Monoclinic Ag2HgGeS3Se from first principles

The starting structure is a calculated one from the Open Quantum Materials Database.

How was it computed?
We optimised the atoms and lattice with plane-wave HSE06 in our DFT code, keeping the symmetry. We then ran r2SCAN+SOC (our DFT code) on the result. For comparison we relaxed it with r2SCAN (our DFT code).

Computing times, on virtual CPUs of a shared AMD EPYC server
Method | k-points | One run
HSE06 (our DFT code) | 5×5×4 | 1.8 min on 2 CPUs
r2SCAN (our DFT code) | 5×5×4 | 94 s on 1 CPU
rMS-RPBEl (VASP) | 5×5×4 | not given
r2SCAN+SOC (our DFT code) | 5×5×4 | 94 s on 2 CPUs
HISS+SOC (our DFT code) | 3×3×2 | 3.3 min on 2 CPUs
One run is the wall time to compute the 8-atom cell from scratch, at fixed geometry with those k-points, plus any analysis of its bands, orbitals and charges, which differs between methods.

The formation energy's elemental references include the S8 molecule.

What does the calculation predict?
Property | Method and value
Band gap (eV) | HSE06 gives 1.06, r2SCAN gives 0.43, r2SCAN+SOC gives 0.42
Formation energy (eV/atom) | HSE06 gives −0.307, r2SCAN gives −0.292
Volume per atom (Å³) | HSE06 gives 24.13, r2SCAN gives 23.88
Harmonic-mean electron mass (m_e) | r2SCAN gives 0.094, r2SCAN+SOC gives 0.090

In HSE06 the gap is direct. LDA in the program GPAW disagrees on the band gap, giving 0.00 eV. PBEsol in our DFT code disagrees on the band gap, giving 0.00 eV.

What is known of its stability?
At 0 K, PBEsol in our DFT code finds no imaginary vibration at the zone centre.

Where are the atoms?
data_Ag2HgGeS3Se
_symmetry_space_group_name_H-M 'Cm'
_symmetry_Int_Tables_number 8
_cell_length_a 8.106
_cell_length_b 7.997
_cell_length_c 7.175
_cell_angle_alpha 90
_cell_angle_beta 123.92
_cell_angle_gamma 90
loop_
_atom_site_label
_atom_site_fract_x
_atom_site_fract_y
_atom_site_fract_z
S1 0.8741 0 0.7067
S2 0.3787 0.2762 0.2568
Ge1 0.9839 0 0.4822
Se1 0.3357 0 0.7322
Ag1 0.004 0.232 0.9997
Hg1 0.4901 0 0.4906

Ag has 3 S at 2.55 to 2.56 and 1 Se at 2.69 Å; Hg has 3 S at 2.59 to 2.61 and 1 Se at 2.64 Å; Ge has 3 S at 2.23 to 2.24 and 1 Se at 2.38 Å.